Relaxed structures: Ti3Ag

In Ti3Ag, one Ag atom in 8 was replaced by Li, Cd or Au. All runs used one cell of 32 atoms, in which the atoms and the lattice relaxed.

Ti3Ag (P4/nmm), relaxed in HSE06:
{"group": "P4/nmm", "origin": 2, "cell": {"a": 2.895, "c": 16.517}, "sites": [["Ag", "2c", 0.25, 0.25, 0.5639], ["Ti", "2c", 0.25, 0.25, 0.0625], ["Ti", "2c", 0.25, 0.25, 0.3079], ["Ti", "2c", 0.25, 0.25, 0.8102]]}

Li substituting for Ag in Ti3Ag (P4/nmm), 1 in 8, relaxed in r2SCAN:
{"group": "I4mm", "cell": {"a": 5.779, "c": 32.948}, "sites": [["Ag", "2a", 0, 0, 0.7821], ["Ag", "4b", 0, 0.5, 0.2817], ["Ag", "8c", 0.2489, 0.2489, 0.7188], ["Li", "2a", 0, 0, 0.2744], ["Ti", "2a", 0, 0, 0.0315], ["Ti", "2a", 0, 0, 0.1558], ["Ti", "2a", 0, 0, 0.4047], ["Ti", "2a", 0, 0, 0.532], ["Ti", "2a", 0, 0, 0.6546], ["Ti", "2a", 0, 0, 0.9049], ["Ti", "4b", 0, 0.5, 0.0317], ["Ti", "4b", 0, 0.5, 0.1554], ["Ti", "4b", 0, 0.5, 0.4053], ["Ti", "8c", 0.2494, 0.2494, 0.0953], ["Ti", "8c", 0.2497, 0.2497, 0.9687], ["Ti", "8c", 0.25, 0.25, 0.3452]]}

Li substituting for Ag in Ti3Ag (P4/nmm), 1 in 8, relaxed in PBEsol:
{"group": "I4mm", "cell": {"a": 5.723, "c": 32.37}, "sites": [["Ag", "2a", 0, 0, 0.7822], ["Ag", "4b", 0, 0.5, 0.2818], ["Ag", "8c", 0.2489, 0.2489, 0.7187], ["Li", "2a", 0, 0, 0.2745], ["Ti", "2a", 0, 0, 0.0314], ["Ti", "2a", 0, 0, 0.1556], ["Ti", "2a", 0, 0, 0.4053], ["Ti", "2a", 0, 0, 0.5319], ["Ti", "2a", 0, 0, 0.6543], ["Ti", "2a", 0, 0, 0.9054], ["Ti", "4b", 0, 0.5, 0.0316], ["Ti", "4b", 0, 0.5, 0.1552], ["Ti", "4b", 0, 0.5, 0.4059], ["Ti", "8c", 0.2494, 0.2494, 0.0947], ["Ti", "8c", 0.2498, 0.2498, 0.3454], ["Ti", "8c", 0.2498, 0.2498, 0.9687]]}

Li substituting for Ag in Ti3Ag (P4/nmm), 1 in 8, relaxed in HSE06:
{"group": "I4mm", "cell": {"a": 5.774, "c": 33.121}, "sites": [["Ag", "2a", 0, 0, 0.7824], ["Ag", "4b", 0, 0.5, 0.2822], ["Ag", "8c", 0.2488, 0.2488, 0.7183], ["Li", "2a", 0, 0, 0.2746], ["Ti", "2a", 0, 0, 0.0312], ["Ti", "2a", 0, 0, 0.1546], ["Ti", "2a", 0, 0, 0.4046], ["Ti", "2a", 0, 0, 0.5319], ["Ti", "2a", 0, 0, 0.6536], ["Ti", "2a", 0, 0, 0.905], ["Ti", "4b", 0, 0.5, 0.0315], ["Ti", "4b", 0, 0.5, 0.1543], ["Ti", "4b", 0, 0.5, 0.4054], ["Ti", "8c", 0.2495, 0.2495, 0.9689], ["Ti", "8c", 0.2495, 0.2495, 0.0952], ["Ti", "8c", 0.2498, 0.2498, 0.8463]]}

Cd substituting for Ag in Ti3Ag (P4/nmm), 1 in 8, relaxed in r2SCAN:
{"group": "I4mm", "cell": {"a": 5.811, "c": 32.844}, "sites": [["Ag", "2a", 0, 0, 0.782], ["Ag", "4b", 0, 0.5, 0.2817], ["Ag", "8c", 0.2481, 0.2481, 0.7175], ["Cd", "2a", 0, 0, 0.2792], ["Ti", "2a", 0, 0, 0.0314], ["Ti", "2a", 0, 0, 0.1549], ["Ti", "2a", 0, 0, 0.4055], ["Ti", "2a", 0, 0, 0.5317], ["Ti", "2a", 0, 0, 0.6543], ["Ti", "2a", 0, 0, 0.9059], ["Ti", "4b", 0, 0.5, 0.0315], ["Ti", "4b", 0, 0.5, 0.1546], ["Ti", "4b", 0, 0.5, 0.4057], ["Ti", "8c", 0.2492, 0.2492, 0.8458], ["Ti", "8c", 0.2497, 0.2497, 0.0948], ["Ti", "8c", 0.2499, 0.2499, 0.4689]]}

Cd substituting for Ag in Ti3Ag (P4/nmm), 1 in 8, relaxed in PBEsol:
{"group": "I4mm", "cell": {"a": 5.757, "c": 32.261}, "sites": [["Ag", "2a", 0, 0, 0.7821], ["Ag", "4b", 0, 0.5, 0.2817], ["Ag", "8c", 0.248, 0.248, 0.7174], ["Cd", "2a", 0, 0, 0.2794], ["Ti", "2a", 0, 0, 0.0314], ["Ti", "2a", 0, 0, 0.1547], ["Ti", "2a", 0, 0, 0.4061], ["Ti", "2a", 0, 0, 0.5316], ["Ti", "2a", 0, 0, 0.6541], ["Ti", "2a", 0, 0, 0.9064], ["Ti", "4b", 0, 0.5, 0.0315], ["Ti", "4b", 0, 0.5, 0.1544], ["Ti", "4b", 0, 0.5, 0.4062], ["Ti", "8c", 0.2491, 0.2491, 0.846], ["Ti", "8c", 0.2496, 0.2496, 0.0942], ["Ti", "8c", 0.2498, 0.2498, 0.469]]}

Cd substituting for Ag in Ti3Ag (P4/nmm), 1 in 8, relaxed in HSE06:
{"group": "I4mm", "cell": {"a": 5.802, "c": 33.069}, "sites": [["Ag", "2a", 0, 0, 0.7823], ["Ag", "4b", 0, 0.5, 0.282], ["Ag", "8c", 0.2485, 0.2485, 0.7171], ["Cd", "2a", 0, 0, 0.2797], ["Ti", "2a", 0, 0, 0.0312], ["Ti", "2a", 0, 0, 0.1538], ["Ti", "2a", 0, 0, 0.4056], ["Ti", "2a", 0, 0, 0.5315], ["Ti", "2a", 0, 0, 0.6533], ["Ti", "2a", 0, 0, 0.906], ["Ti", "4b", 0, 0.5, 0.0314], ["Ti", "4b", 0, 0.5, 0.1535], ["Ti", "4b", 0, 0.5, 0.4058], ["Ti", "8c", 0.2494, 0.2494, 0.8469], ["Ti", "8c", 0.2497, 0.2497, 0.0948], ["Ti", "8c", 0.2499, 0.2499, 0.9691]]}

Au substituting for Ag in Ti3Ag (P4/nmm), 1 in 8, relaxed in r2SCAN:
{"group": "I4mm", "cell": {"a": 5.805, "c": 32.716}, "sites": [["Ag", "2a", 0, 0, 0.7811], ["Ag", "4b", 0, 0.5, 0.281], ["Ag", "8c", 0.2484, 0.2484, 0.2186], ["Au", "2a", 0, 0, 0.2857], ["Ti", "2a", 0, 0, 0.0315], ["Ti", "2a", 0, 0, 0.1548], ["Ti", "2a", 0, 0, 0.4053], ["Ti", "2a", 0, 0, 0.5311], ["Ti", "2a", 0, 0, 0.6555], ["Ti", "2a", 0, 0, 0.9049], ["Ti", "4b", 0, 0.5, 0.0314], ["Ti", "4b", 0, 0.5, 0.1551], ["Ti", "4b", 0, 0.5, 0.4046], ["Ti", "8c", 0.2496, 0.2496, 0.5949], ["Ti", "8c", 0.2497, 0.2497, 0.4684], ["Ti", "8c", 0.2499, 0.2499, 0.8445]]}

Au substituting for Ag in Ti3Ag (P4/nmm), 1 in 8, relaxed in PBEsol:
{"group": "I4mm", "cell": {"a": 5.753, "c": 32.122}, "sites": [["Ag", "2a", 0, 0, 0.7813], ["Ag", "4b", 0, 0.5, 0.2813], ["Ag", "8c", 0.2487, 0.2487, 0.2185], ["Au", "2a", 0, 0, 0.2852], ["Ti", "2a", 0, 0, 0.0315], ["Ti", "2a", 0, 0, 0.1547], ["Ti", "2a", 0, 0, 0.4058], ["Ti", "2a", 0, 0, 0.5312], ["Ti", "2a", 0, 0, 0.6553], ["Ti", "2a", 0, 0, 0.9055], ["Ti", "4b", 0, 0.5, 0.0314], ["Ti", "4b", 0, 0.5, 0.1549], ["Ti", "4b", 0, 0.5, 0.4052], ["Ti", "8c", 0.2496, 0.2496, 0.5944], ["Ti", "8c", 0.2497, 0.2497, 0.8447], ["Ti", "8c", 0.2498, 0.2498, 0.4684]]}

Au substituting for Ag in Ti3Ag (P4/nmm), 1 in 8, relaxed in HSE06:
{"group": "I4mm", "cell": {"a": 5.795, "c": 32.929}, "sites": [["Ag", "2a", 0, 0, 0.7816], ["Ag", "4b", 0, 0.5, 0.2814], ["Ag", "8c", 0.2483, 0.2483, 0.2183], ["Au", "2a", 0, 0, 0.2864], ["Ti", "2a", 0, 0, 0.0313], ["Ti", "2a", 0, 0, 0.1538], ["Ti", "2a", 0, 0, 0.4054], ["Ti", "2a", 0, 0, 0.5307], ["Ti", "2a", 0, 0, 0.6545], ["Ti", "2a", 0, 0, 0.9048], ["Ti", "4b", 0, 0.5, 0.0312], ["Ti", "4b", 0, 0.5, 0.154], ["Ti", "4b", 0, 0.5, 0.4045], ["Ti", "8c", 0.2493, 0.2493, 0.4686], ["Ti", "8c", 0.2497, 0.2497, 0.3454], ["Ti", "8c", 0.2498, 0.2498, 0.5949]]}
